Relaxed structures: GeSiCSn

One point defect at a time was put into GeSiCSn: Ge-on-Si antisite; Ge vacancy; Sn interstitial. The perfect cell has 36 atoms. Its lattice was held, and the atoms relaxed.

A neutral Ge-on-Si antisite in GeSiCSn (P3m1), 36-atom cell, relaxed in PBE (VASP):
{"group": "R3m", "cell": {"a": 11.244, "c": 18.711}, "sites": [["C", "3a", 0, 0, 0.1721], ["C", "3a", 0, 0, 0.5084], ["C", "3a", 0, 0, 0.8418], ["C", "18c", 0.0003, 0.3336, 0.8419], ["Ge", "3a", 0, 0, 0.2801], ["Ge", "9b", 0.1052, 0.5526, 0.9953], ["Ge", "9b", 0.1108, 0.5554, 0.6605], ["Ge", "9b", 0.111, 0.5555, 0.3273], ["Si", "3a", 0, 0, 0.6109], ["Si", "3a", 0, 0, 0.9441], ["Si", "18c", 0.0007, 0.3336, 0.6107], ["Sn", "9b", 0.1106, 0.5553, 0.137], ["Sn", "9b", 0.111, 0.5555, 0.4697], ["Sn", "9b", 0.1111, 0.5555, 0.8026]]}

A neutral Ge vacancy in GeSiCSn (P3m1), 36-atom cell, relaxed in PBE (VASP):
{"group": "R3m", "cell": {"a": 11.244, "c": 18.711}, "sites": [["C", "9b", 0.2184, 0.1092, 0.9533], ["C", "9b", 0.2219, 0.4437, 0.9547], ["C", "9b", 0.2219, 0.4437, 0.2873], ["Ge", "3a", 0, 0, 0.4404], ["Ge", "3a", 0, 0, 0.7695], ["Ge", "18c", 0.0101, 0.3429, 0.7729], ["Si", "9b", 0.1844, 0.0922, 0.0537], ["Si", "9b", 0.2213, 0.4426, 0.3887], ["Si", "9b", 0.2222, 0.1111, 0.3886], ["Sn", "3a", 0, 0, 0.2319], ["Sn", "3a", 0, 0, 0.5821], ["Sn", "3a", 0, 0, 0.9093], ["Sn", "18c", 0.0031, 0.3338, 0.9159]]}

A neutral Sn interstitial in GeSiCSn (P3m1), 36-atom cell, relaxed in PBE (VASP):
37
Lattice="0 6.4918 6.237 -5.622 3.2459 -6.237 -5.622 -3.2459 6.237" pbc="T T T"
C -5.549 3.204 -2.837
Si -5.61 3.239 -0.949
Sn -1.2 0.693 -0.195
Ge -5.894 0.964 -0.128
Ge -7.54 4.353 -0.147
Ge -3.782 4.622 -0.128
Ge -9.376 1.162 0.018
Ge -5.694 7.539 0.018
Ge -3.569 2.061 0.5
Sn -7.483 4.32 2.488
Sn -1.802 1.04 2.605
Sn -5.627 1.057 2.559
Sn -3.729 4.344 2.559
Sn -9.333 1.035 2.684
Sn -5.563 7.565 2.684
C -3.729 -0.054 3.24
C -9.342 3.242 3.205
C -5.631 3.251 3.237
C -1.818 3.256 3.24
C -7.479 6.47 3.205
C -7.491 -0.053 3.337
C -3.7 6.514 3.337
Si -10.32 5.958 4.816
Si -3.767 -0.018 5.131
Si -5.649 3.261 5.14
Si -1.868 3.271 5.131
Si -9.368 3.556 5.061
Si -7.763 6.335 5.061
Si -7.526 -0.028 5.224
Si -3.739 6.532 5.224
Ge -5.638 1.087 6.051
Ge -3.76 4.339 6.051
Ge -7.457 4.305 6.234
Sn -5.581 1.01 8.661
Sn -3.665 4.328 8.661
Sn -7.407 4.276 8.936
C -5.442 3.142 9.391
